Tetragonal Ru2CoNiAl4 from first principles

This crystal was modelled from Ru2CoNiAl4 (P4/mmm; itself made from RuNiAl2 by substitution) by rearranging the Co and Ru atoms into a pattern of space group I-4m2.

We optimised the atoms and lattice with plane-wave r2SCAN in VASP, keeping the symmetry. For comparison we relaxed it with PBEsol (VASP), the machine-learned potential SevenNet-0 and vdW-DF2 (VASP).

Computing times, on virtual CPUs of a shared Intel Xeon server
Method | k-points | One run
r2SCAN (VASP) | 6×6×6 | not given
r2SCAN (GPAW) | 6×6×6 | 12 min on 8 CPUs
PBEsol (VASP) | 6×6×6 | not given
vdW-DF2 (VASP) | 6×6×6 | not given
SCAN (VASP) | 6×6×6 | not given
SevenNet-0 | n/a | under 1 s on 1 CPU
One run is the wall time to compute the 16-atom cell from scratch, at fixed geometry with those k-points, plus any analysis of its bands, orbitals and charges, which differs between methods.

The properties listed below are for a state with no moment on Co or Ni. vdW-DF2 is the second nonlocal van der Waals functional, made for molecules. The density of states is a broadened average over interpolated bands, and can be 20% or more from the value at the Fermi level itself.

Tetragonal, I-4m2 (No. 119), with a = 5.840 Å, c = 11.684 Å
Al 16j (0.246, 0.251, 0.1257)
Ru 4e (0, 0, 0.2473), 2b (0, 0, 1/2), 2d (1/2, 0, 1/4)
Ni 4f (1/2, 0, 0.0001)
Co 2a (0, 0, 0), 2c (0, 1/2, 1/4)

Formation energy (eV/atom): r2SCAN gives −0.705, PBEsol gives −0.666, SevenNet-0 gives −0.696, vdW-DF2 gives −0.672
Volume per atom (Å³): r2SCAN gives 12.45, PBEsol gives 12.41, SevenNet-0 gives 12.84, vdW-DF2 gives 13.39
Bulk modulus (GPa): SevenNet-0 gives 174
Density of states within 0.4 eV of E_F (states/eV per atom): r2SCAN gives 0.42, PBEsol gives 0.47, vdW-DF2 gives 0.51

It has no band gap in r2SCAN, and the states at the Fermi level are mainly Ru d and Co d.

At 0 K, SevenNet-0 finds no imaginary vibration in a supercell of 64 atoms. In r2SCAN another ordering, of space group P4/mmm, lies 23 meV/atom lower.